Y3GaSe2 (Immm)

The starting structure is a calculated one from the Alexandria database (agm003429122).

Method
r2SCAN: meta-GGA DFT (our DFT code), gave the structure
HSE06: hybrid DFT (our DFT code), relaxed for itself
PBEsol: plane-wave DFT (our DFT code), relaxed for itself
PET-OMAD-S: machine-learned potential, relaxed for itself

Computing times, on virtual CPUs of a shared AMD EPYC server
Method | k-points | One run
r2SCAN (our DFT code) | 10×10×10 | 1.7 min on 1 CPU
r2SCAN (VASP) | 10×10×10 | not given
PBEsol (our DFT code) | 10×10×10 | 58 s on 1 CPU
revTPSS (VASP) | 10×10×10 | not given
MS-B86bl (VASP) | 10×10×10 | not given
HSE06 (our DFT code) | 8×8×8 | 42 s on 8 CPUs
HSE03 (our DFT code) | 8×8×8 | 42 s on 8 CPUs
PET-OMAD-S | n/a | under 1 s on 1 CPU
One run is the wall time to compute the 6-atom cell from scratch, at fixed geometry with those k-points, plus any analysis of its bands, orbitals and charges, which differs between methods.

HSE06 tends to make a metal's bands too wide and its moments too large, so a GGA is often nearer to measurement. The density of states is a broadened average over interpolated bands, and can be 20% or more from the value at the Fermi level itself.

Structure
The crystal is orthorhombic (Immm). Its primitive cell in POSCAR format:
Y3GaSe2
1.0
0 -4.0142 0
-5.8197 0 0
2.9098 2.0071 -6.3314
Ga Se Y
1 2 3
Direct
0 0.5 0
0.3308 0.8308 0.6615
0.6692 0.1692 0.3385
0 0 0
0.6635 0.6635 0.3269
0.3365 0.3365 0.6731

Stability
At 0 K, r2SCAN finds no imaginary vibration at the zone centre.

Properties
Property | r2SCAN | HSE06 | PBEsol | PET-OMAD-S
Formation energy (eV/atom) | −1.674 | −1.634 | −1.502 | −1.491
Volume per atom (Å³) | 24.65 | 24.52 | 23.61 | 23.71
Bulk modulus (GPa) | n/a | 72 | 76 | 70
Density of states at E_F (states/eV per atom) | 0.21 | 0.16 | 0.23 | n/a
Shear modulus (GPa) | n/a | 47 | 45 | 38
Debye temperature from elasticity (K) | n/a | 329 | 323 | 296
Highest phonon at Γ (cm⁻¹) | 207 | 210 | 210 | 203

It has no band gap in r2SCAN, and the states at the Fermi level are mainly Y d. It has none in HSE06 or HSE03 either.